Relaxed structures: NiBr2

Sheets with different numbers of (0001) layers were taken from layered NiBr2, stacked as in the bulk. Each sheet stands free in vacuum, and its atoms and in-plane lattice relaxed.

NiBr2 (R-3m), spin-polarized, relaxed in r2SCAN+rVV10 (our DFT code):
{"group": "R-3m", "cell": {"a": 3.642, "c": 18.339}, "sites": [["Br", "6c", 0, 0, 0.256], ["Ni", "3a", 0, 0, 0]]}

NiBr2 (R-3m), spin-polarized, relaxed in rVV10 (our DFT code):
{"group": "R-3m", "cell": {"a": 3.701, "c": 18.148}, "sites": [["Br", "6c", 0, 0, 0.2546], ["Ni", "3a", 0, 0, 0]]}

NiBr2 (R-3m), spin-polarized, relaxed in LDA (SIESTA):
{"group": "R-3m", "cell": {"a": 3.556, "c": 17.498}, "sites": [["Br", "6c", 0, 0, 0.2547], ["Ni", "3a", 0, 0, 0]]}

A sheet of NiBr2 (R-3m), 1 layer, spin-polarized, relaxed in r2SCAN+rVV10 (our DFT code):
3
Lattice="3.6408 0 0 -1.8204 3.1531 0 0 0 15.8588" pbc="T T F"
Br 1.82 1.051 6.509
Ni 0 0 7.929
Br 0 2.102 9.35

A sheet of NiBr2 (R-3m), 1 layer, spin-polarized, relaxed in rVV10 (our DFT code):
3
Lattice="3.6966 0 0 -1.8483 3.2013 0 0 0 15.8588" pbc="T T F"
Br 1.848 1.067 6.495
Ni 0 0 7.929
Br 0 2.134 9.364

A sheet of NiBr2 (R-3m), 1 layer, spin-polarized, relaxed in LDA (SIESTA):
3
Lattice="3.5482 0 0 -1.7741 3.0728 0 0 0 15.8588" pbc="T T F"
Br 1.774 1.024 6.549
Ni 0 0 7.929
Br 0 2.049 9.309

A sheet of NiBr2 (R-3m), 2 layers, spin-polarized, relaxed in r2SCAN+rVV10 (our DFT code):
6
Lattice="3.6411 0 0 -1.8205 3.1533 0 0 0 21.9082" pbc="T T F"
Br 1.821 1.051 6.466
Ni 0 0 7.886
Br 0 2.102 9.305
Br 0 0 12.603
Ni 0 2.102 14.022
Br 1.821 1.051 15.442

A sheet of NiBr2 (R-3m), 2 layers, spin-polarized, relaxed in rVV10 (our DFT code):
6
Lattice="3.6984 0 0 -1.8492 3.2029 0 0 0 21.9082" pbc="T T F"
Br 1.849 1.068 6.482
Ni 0 0 7.916
Br 0 2.135 9.347
Br 0 0 12.561
Ni 0 2.135 13.992
Br 1.849 1.068 15.426

A sheet of NiBr2 (R-3m), 2 layers, spin-polarized, relaxed in LDA (SIESTA):
6
Lattice="3.5521 0 0 -1.776 3.0762 0 0 0 21.9082" pbc="T T F"
Br 1.776 1.025 6.659
Ni 0 0 8.038
Br 0 2.051 9.414
Br 0 0 12.494
Ni 0 2.051 13.87
Br 1.776 1.025 15.249

A sheet of NiBr2 (R-3m), 3 layers, spin-polarized, relaxed in r2SCAN+rVV10 (our DFT code):
9
Lattice="3.6414 0 0 -1.8207 3.1536 0 0 0 27.9575" pbc="T T F"
Br 1.821 1.051 6.435
Ni 0 0 7.855
Br 0 2.102 9.274
Br 0 0 12.56
Ni 0 2.102 13.979
Br 1.821 1.051 15.397
Br 0 2.102 18.684
Ni 1.821 1.051 20.103
Br 0 0 21.523

A sheet of NiBr2 (R-3m), 3 layers, spin-polarized, relaxed in rVV10 (our DFT code):
9
Lattice="3.6991 0 0 -1.8496 3.2035 0 0 0 27.9575" pbc="T T F"
Br 1.85 1.068 6.479
Ni 0 0 7.913
Br 0 2.136 9.344
Br 0 0 12.548
Ni 0 2.136 13.979
Br 1.85 1.068 15.409
Br 0 2.136 18.614
Ni 1.85 1.068 20.045
Br 0 0 21.478

A sheet of NiBr2 (R-3m), 3 layers, spin-polarized, relaxed in LDA (SIESTA):
9
Lattice="3.5538 0 0 -1.7769 3.0777 0 0 0 27.9575" pbc="T T F"
Br 1.777 1.026 6.769
Ni 0 0 8.147
Br 0 2.052 9.523
Br 0 0 12.602
Ni 0 2.052 13.979
Br 1.777 1.026 15.355
Br 0 2.052 18.435
Ni 1.777 1.026 19.81
Br 0 0 21.189
